Crystal record: Ba4V7O16 (I-43m)

The starting structure is that of Sr4Al6WO16 (I-43m), with Al replaced by V, W replaced by V, and Sr replaced by Ba.

Method
VASP relaxed the atoms and the lattice in PBE+U, with PBE PAW potentials (O, V_pv, Ba_sv_GW), a 520 eV cutoff, Gaussian smearing of 0.05 eV, U = 3.25 eV on V d and 3×3×3 k-points along the computed cell's own vectors. r2SCAN was run once at that geometry, with no U, from the same starting spins. The spins are collinear and spin–orbit coupling is left out, so no moment has an orbital part. An atom's moment is the part within a sphere round it, so the atoms' moments needn't add up to the cell's. In a test, such moments on V to Ni lay typically 0.2 to 0.4 μB from measured ordered moments. In a test, a search of spin orders like the one below ended with antiparallel spins for three in four known antiferromagnets, and with parallel ones for seven in eight ferromagnets.

Computing times, on virtual CPUs of a shared Intel Xeon server
Method | k-points | Work | Runs | Total CPU time
PBE+U (VASP) | 3×3×3 | 1 cell of 27 atoms, relaxed | 5 | 4.2 h
r2SCAN (VASP) | 3×3×3 | 1 cell of 27 atoms, fixed geometry | 1 | 81 min
A total includes any relaxation, mostly from another method's geometry, and further runs for band edges, spin states, other properties or references, whose cells and meshes can differ.

In a metal, r2SCAN tends to overstate moments. The PBE+U formation energy is against the pure elements, each relaxed by the same method but with no U on V. It includes the fitted corrections of Wang et al. (2021) that the Materials Project uses: −0.687 eV for each O and −1.700 eV for each V. In a test on known compounds, such values lay typically 0.05 eV per atom from measured enthalpies, and over 0.18 in one case of ten. It doesn't show whether the crystal is stable against other compounds.

Structure
The crystal is cubic, I-43m (No. 217), with a = 10.292 Å. These and the sites are of the conventional cell, and the computed one has 27 atoms.

Element | Site | Position | Spin moment in PBE+U (μB) | Spin moment in r2SCAN (μB)
O | 24g | 0.0096, 0.3388, 0.3388 | −0.03 | −0.02
O | 8c | 0.0981, 0.0981, 0.9019 | 0.00 | 0.00
V | 12d | 0, 1/4, 1/2 | 1.77 | 1.72
V | 2a | 0, 0, 0 | 0.00 | 0.00
Ba | 8c | 0.2657, 0.2657, 0.2657 | 0.00 | 0.00

Results
Net spin moment of the 27-atom cell: PBE+U gives 11.00 μB, r2SCAN gives 10.99 μB
Formation energy: PBE+U gives −2.693 eV/atom
Volume: PBE+U gives 20.19 Å³ per atom

In PBE+U the state given has parallel spins, and no gap or one of under 0.1 eV. Its spins started with sizes of 3 μB on V. The crystal was first relaxed from a start with parallel spins, and two other patterns of signs were then tried at that geometry. The first state is the one given. The nearest other had antiparallel spins that don't cancel, with a net moment of 7.00 μB for this cell, and lay 9 meV per atom of V above it. So small a difference leaves the true order open. The relaxation kept the symmetry of the atoms and their starting spins. Any distortions of under 0.02 Å were then averaged out.